Relaxed structures: Cu2ZnSnSe4

In Cu2ZnSnSe4, one Cu atom in 8 (site 1 of 2) was replaced by Li, Al or Ga. All runs used one cell of 32 atoms, in which the atoms and the lattice relaxed.

Li substituting for Cu (site 1 of 2) in Cu2ZnSnSe4 (I-4), 1 in 8, relaxed in r2SCAN:
{"group": "I-4", "cell": {"a": 8.086, "c": 22.765}, "sites": [["Cu", "2b", 0, 0, 0.5], ["Cu", "2c", 0, 0.5, 0.25], ["Cu", "2d", 0, 0.5, 0.75], ["Cu", "8g", 0.2485, 0.7513, 0.3744], ["Li", "2a", 0, 0, 0], ["Se", "8g", 0.0112, 0.2526, 0.0624], ["Se", "8g", 0.0122, 0.7477, 0.3092], ["Se", "8g", 0.0123, 0.7453, 0.8103], ["Se", "8g", 0.0132, 0.2463, 0.5599], ["Sn", "8g", 0.2479, 0.7514, 0.6255], ["Zn", "4e", 0, 0, 0.2489], ["Zn", "4f", 0, 0.5, 0.0006]]}

Li substituting for Cu (site 1 of 2) in Cu2ZnSnSe4 (I-4), 1 in 8, relaxed in PBEsol:
{"group": "I-4", "cell": {"a": 8.034, "c": 22.612}, "sites": [["Cu", "2b", 0, 0, 0.5], ["Cu", "2c", 0, 0.5, 0.25], ["Cu", "2d", 0, 0.5, 0.75], ["Cu", "8g", 0.2481, 0.7515, 0.3743], ["Li", "2a", 0, 0, 0], ["Se", "8g", 0.0141, 0.2521, 0.0622], ["Se", "8g", 0.0148, 0.7466, 0.3087], ["Se", "8g", 0.0154, 0.744, 0.81], ["Se", "8g", 0.0162, 0.245, 0.5595], ["Sn", "8g", 0.2478, 0.7514, 0.6255], ["Zn", "4e", 0, 0, 0.2487], ["Zn", "4f", 0, 0.5, 0.0006]]}

Li substituting for Cu (site 1 of 2) in Cu2ZnSnSe4 (I-4), 1 in 8, relaxed in r2SCAN+D3(BJ):
{"group": "I-4", "cell": {"a": 8.037, "c": 22.624}, "sites": [["Cu", "2b", 0, 0, 0.5], ["Cu", "2c", 0, 0.5, 0.25], ["Cu", "2d", 0, 0.5, 0.75], ["Cu", "8g", 0.2487, 0.7509, 0.3745], ["Li", "2a", 0, 0, 0], ["Se", "8g", 0.0114, 0.2517, 0.062], ["Se", "8g", 0.0127, 0.7474, 0.3092], ["Se", "8g", 0.0128, 0.7454, 0.8102], ["Se", "8g", 0.0137, 0.2462, 0.5599], ["Sn", "8g", 0.248, 0.7512, 0.6254], ["Zn", "4e", 0, 0, 0.249], ["Zn", "4f", 0, 0.5, 0.0005]]}

Li substituting for Cu (site 1 of 2) in Cu2ZnSnSe4 (I-4), 1 in 8, relaxed in HSE06:
{"group": "I-4", "cell": {"a": 8.131, "c": 22.866}, "sites": [["Cu", "2b", 0, 0, 0.5], ["Cu", "2c", 0, 0.5, 0.25], ["Cu", "2d", 0, 0.5, 0.75], ["Cu", "8g", 0.2493, 0.2494, 0.6254], ["Li", "2a", 0, 0, 0], ["Se", "8g", 0.0071, 0.2522, 0.0624], ["Se", "8g", 0.0079, 0.7468, 0.8108], ["Se", "8g", 0.0088, 0.7487, 0.3099], ["Se", "8g", 0.0088, 0.2476, 0.5606], ["Sn", "8g", 0.2483, 0.7516, 0.6255], ["Zn", "4e", 0, 0, 0.2491], ["Zn", "4f", 0, 0.5, 0.0004]]}

Li substituting for Cu (site 1 of 2) in Cu2ZnSnSe4 (I-4), 1 in 8, relaxed in HISS:
{"group": "I-4", "cell": {"a": 8.093, "c": 22.735}, "sites": [["Cu", "2b", 0, 0, 0.5], ["Cu", "2c", 0, 0.5, 0.25], ["Cu", "2d", 0, 0.5, 0.75], ["Cu", "8g", 0.2493, 0.2496, 0.6254], ["Li", "2a", 0, 0, 0], ["Se", "8g", 0.0055, 0.2529, 0.0624], ["Se", "8g", 0.0061, 0.7479, 0.811], ["Se", "8g", 0.0071, 0.2485, 0.5608], ["Se", "8g", 0.0073, 0.7497, 0.3101], ["Sn", "8g", 0.2483, 0.2484, 0.3745], ["Zn", "4e", 0, 0, 0.2492], ["Zn", "4f", 0, 0.5, 0.0003]]}

Al substituting for Cu (site 1 of 2) in Cu2ZnSnSe4 (I-4), 1 in 8, relaxed in r2SCAN:
{"group": "I-4", "cell": {"a": 8.13, "c": 22.897}, "sites": [["Al", "2a", 0, 0, 0], ["Cu", "2b", 0, 0, 0.5], ["Cu", "2c", 0, 0.5, 0.25], ["Cu", "2d", 0, 0.5, 0.75], ["Cu", "8g", 0.2465, 0.2529, 0.623], ["Se", "8g", 0.0117, 0.2477, 0.0591], ["Se", "8g", 0.0121, 0.2437, 0.5598], ["Se", "8g", 0.0268, 0.7438, 0.3102], ["Se", "8g", 0.0292, 0.748, 0.8077], ["Sn", "8g", 0.242, 0.7464, 0.6316], ["Zn", "4e", 0, 0, 0.2521], ["Zn", "4f", 0, 0.5, 0.5063]]}

Al substituting for Cu (site 1 of 2) in Cu2ZnSnSe4 (I-4), 1 in 8, relaxed in PBEsol:
{"group": "I-4", "cell": {"a": 8.074, "c": 22.729}, "sites": [["Al", "2a", 0, 0, 0], ["Cu", "2b", 0, 0, 0.5], ["Cu", "2c", 0, 0.5, 0.25], ["Cu", "2d", 0, 0.5, 0.75], ["Cu", "8g", 0.2469, 0.7478, 0.8779], ["Se", "8g", 0.0111, 0.2494, 0.0598], ["Se", "8g", 0.0135, 0.2426, 0.5594], ["Se", "8g", 0.0305, 0.7428, 0.3098], ["Se", "8g", 0.0331, 0.7471, 0.8072], ["Sn", "8g", 0.2406, 0.7463, 0.6327], ["Zn", "4e", 0, 0, 0.2522], ["Zn", "4f", 0, 0.5, 0.5061]]}

Al substituting for Cu (site 1 of 2) in Cu2ZnSnSe4 (I-4), 1 in 8, relaxed in r2SCAN+D3(BJ):
{"group": "I-4", "cell": {"a": 8.083, "c": 22.737}, "sites": [["Al", "2a", 0, 0, 0], ["Cu", "2b", 0, 0, 0.5], ["Cu", "2c", 0, 0.5, 0.25], ["Cu", "2d", 0, 0.5, 0.75], ["Cu", "8g", 0.2471, 0.7474, 0.8781], ["Se", "8g", 0.0097, 0.2481, 0.0593], ["Se", "8g", 0.0108, 0.2436, 0.5597], ["Se", "8g", 0.0286, 0.7436, 0.3103], ["Se", "8g", 0.0317, 0.7482, 0.8076], ["Sn", "8g", 0.2416, 0.746, 0.6326], ["Zn", "4e", 0, 0, 0.2523], ["Zn", "4f", 0, 0.5, 0.5061]]}

Ga substituting for Cu (site 1 of 2) in Cu2ZnSnSe4 (I-4), 1 in 8, relaxed in r2SCAN:
{"group": "I-4", "cell": {"a": 8.129, "c": 22.925}, "sites": [["Cu", "2b", 0, 0, 0.5], ["Cu", "2c", 0, 0.5, 0.25], ["Cu", "2d", 0, 0.5, 0.75], ["Cu", "8g", 0.247, 0.2521, 0.6229], ["Ga", "2a", 0, 0, 0], ["Se", "8g", 0.0116, 0.2498, 0.0602], ["Se", "8g", 0.0121, 0.244, 0.5597], ["Se", "8g", 0.0267, 0.7442, 0.3099], ["Se", "8g", 0.0291, 0.7478, 0.8078], ["Sn", "8g", 0.2413, 0.7467, 0.6317], ["Zn", "4e", 0, 0, 0.2517], ["Zn", "4f", 0, 0.5, 0.5058]]}

Ga substituting for Cu (site 1 of 2) in Cu2ZnSnSe4 (I-4), 1 in 8, relaxed in PBEsol:
{"group": "I-4", "cell": {"a": 8.071, "c": 22.759}, "sites": [["Cu", "2b", 0, 0, 0.5], ["Cu", "2c", 0, 0.5, 0.25], ["Cu", "2d", 0, 0.5, 0.75], ["Cu", "8g", 0.2478, 0.2522, 0.6221], ["Ga", "2a", 0, 0, 0], ["Se", "8g", 0.0111, 0.2513, 0.0608], ["Se", "8g", 0.0133, 0.2428, 0.5594], ["Se", "8g", 0.0303, 0.7431, 0.3095], ["Se", "8g", 0.033, 0.7468, 0.8073], ["Sn", "8g", 0.2402, 0.7465, 0.6328], ["Zn", "4e", 0, 0, 0.2518], ["Zn", "4f", 0, 0.5, 0.5056]]}

Ga substituting for Cu (site 1 of 2) in Cu2ZnSnSe4 (I-4), 1 in 8, relaxed in r2SCAN+D3(BJ):
{"group": "I-4", "cell": {"a": 8.081, "c": 22.771}, "sites": [["Cu", "2b", 0, 0, 0.5], ["Cu", "2c", 0, 0.5, 0.25], ["Cu", "2d", 0, 0.5, 0.75], ["Cu", "8g", 0.2476, 0.2521, 0.6219], ["Ga", "2a", 0, 0, 0], ["Se", "8g", 0.0098, 0.2502, 0.0603], ["Se", "8g", 0.0109, 0.2438, 0.5596], ["Se", "8g", 0.0284, 0.744, 0.31], ["Se", "8g", 0.0314, 0.7479, 0.8077], ["Sn", "8g", 0.2409, 0.7463, 0.6326], ["Zn", "4e", 0, 0, 0.2519], ["Zn", "4f", 0, 0.5, 0.5057]]}

Ga substituting for Cu (site 1 of 2) in Cu2ZnSnSe4 (I-4), 1 in 8, relaxed in HSE06:
{"group": "I-4", "cell": {"a": 8.16, "c": 23.127}, "sites": [["Cu", "2b", 0, 0, 0.5], ["Cu", "2c", 0, 0.5, 0.25], ["Cu", "2d", 0, 0.5, 0.75], ["Cu", "8g", 0.246, 0.2528, 0.6239], ["Ga", "2a", 0, 0, 0], ["Se", "8g", 0.0098, 0.2451, 0.5604], ["Se", "8g", 0.0106, 0.2487, 0.06], ["Se", "8g", 0.0201, 0.7456, 0.3106], ["Se", "8g", 0.0212, 0.7488, 0.8087], ["Sn", "8g", 0.2428, 0.7473, 0.6301], ["Zn", "4e", 0, 0, 0.2516], ["Zn", "4f", 0, 0.5, 0.5061]]}
